Relaxed structures: Au6InSn

The In and Sn atoms of Au6InSn were arranged in different patterns on the sites that they share. All patterns used one cell of 16 atoms with 4 of these sites, and the atoms and the lattice relaxed.

Au6InSn (Fmmm), relaxed in r2SCAN (VASP):
{"group": "Fmmm", "cell": {"a": 7.375, "b": 7.38, "c": 11.307}, "sites": [["Au", "8i", 0, 0, 0.2476], ["Au", "16j", 0.25, 0.25, 0.1267], ["In", "4a", 0, 0, 0], ["Sn", "4b", 0, 0, 0.5]]}

Au6InSn (Fmmm), relaxed in PBEsol (GPAW):
{"group": "Fmmm", "cell": {"a": 7.272, "b": 7.274, "c": 11.343}, "sites": [["Au", "8i", 0, 0, 0.2476], ["Au", "16j", 0.25, 0.25, 0.1269], ["In", "4a", 0, 0, 0], ["Sn", "4b", 0, 0, 0.5]]}

Au6InSn (Pmmm), relaxed in r2SCAN (VASP):
{"group": "Pmmm", "cell": {"a": 3.732, "b": 5.615, "c": 7.355}, "sites": [["Au", "1e", 0, 0.5, 0], ["Au", "1g", 0, 0.5, 0.5], ["Au", "4v", 0.5, 0.2531, 0.2469], ["In", "1a", 0, 0, 0], ["Sn", "1c", 0, 0, 0.5]]}

Au6InSn (Pmmm), relaxed in PBEsol (GPAW):
{"group": "Pmmm", "cell": {"a": 3.699, "b": 5.659, "c": 7.158}, "sites": [["Au", "1e", 0, 0.5, 0], ["Au", "1g", 0, 0.5, 0.5], ["Au", "4v", 0.5, 0.2536, 0.2469], ["In", "1a", 0, 0, 0], ["Sn", "1c", 0, 0, 0.5]]}

Au6InSn (Cmmm), relaxed in r2SCAN (VASP):
{"group": "Cmmm", "cell": {"a": 7.322, "b": 11.283, "c": 3.727}, "sites": [["Au", "4i", 0, 0.2489, 0], ["Au", "8q", 0.2469, 0.1266, 0.5], ["In", "2a", 0, 0, 0], ["Sn", "2b", 0, 0.5, 0]]}

Au6InSn (Cmmm), relaxed in PBEsol (GPAW):
{"group": "Cmmm", "cell": {"a": 7.373, "b": 11.333, "c": 3.586}, "sites": [["Au", "4i", 0, 0.2497, 0], ["Au", "8q", 0.2468, 0.1268, 0.5], ["In", "2a", 0, 0, 0], ["Sn", "2b", 0, 0.5, 0]]}
